Trigonal Sc2PbZrO6 from first principles

The starting structure is that of LaAlO3 (R-3c), with La replaced by equal parts of Pb and Zr and Al replaced by Sc in one ordered arrangement.

PBEsol: plane-wave DFT (VASP), gave the structure
MACE-MPA-0: machine-learned potential, relaxed for itself
LAK: meta-GGA DFT (VASP), at the PBEsol geometry

Computing times, on virtual CPUs of a shared server
Method | k-points | One run
PBEsol (VASP) | 5×5×5 | 1.7 min on 1 CPU
LAK (VASP) | 5×5×5 | 5.2 min on 1 CPU
MACE-MPA-0 | n/a | under 1 s on 1 CPU
One run is the wall time to compute the 10-atom cell from scratch, at fixed geometry with those k-points, plus any analysis of its bands, orbitals and charges, which differs between methods.

A machine-learned potential finds that this structure, once disturbed, distorts and gains at least 121 meV per atom. Spin-orbit coupling is left out of the properties listed below, though the crystal holds Pb.

The crystal is trigonal (R32). Its primitive cell in POSCAR format:
Sc2PbZrO6
1.0
2.8234 1.6301 4.5869
-2.8234 1.6301 4.5869
0 -3.2602 4.5869
O Sc Zr Pb
6 2 1 1
Direct
0.5746 0 0.4254
0 0.4254 0.5746
0.4254 0.5746 0
0.8532 0.5 0.1468
0.1468 0.8532 0.5
0.5 0.1468 0.8532
0.7485 0.7485 0.7485
0.2515 0.2515 0.2515
0.5 0.5 0.5
0 0 0

Zr has 3 O at 1.99 Å; Sc has 6 O at 2.03 to 2.17 Å; Pb has 3 O at 2.40 Å.

Property | Method and value
Band gap (eV) | PBEsol gives 2.33, LAK gives 2.90
Formation energy (eV/atom) | PBEsol gives −2.909, MACE-MPA-0 gives −2.934
Volume per atom (Å³) | PBEsol gives 12.67, MACE-MPA-0 gives 13.15
Harmonic-mean electron mass (m_e) | PBEsol gives 0.755
Harmonic-mean hole mass (m_e) | PBEsol gives 2.96

In PBEsol the gap is direct; the valence edge is mainly O p.

At 0 K, MACE-MPA-0 finds it unstable, with imaginary vibration at the zone centre (down to 254i cm⁻¹).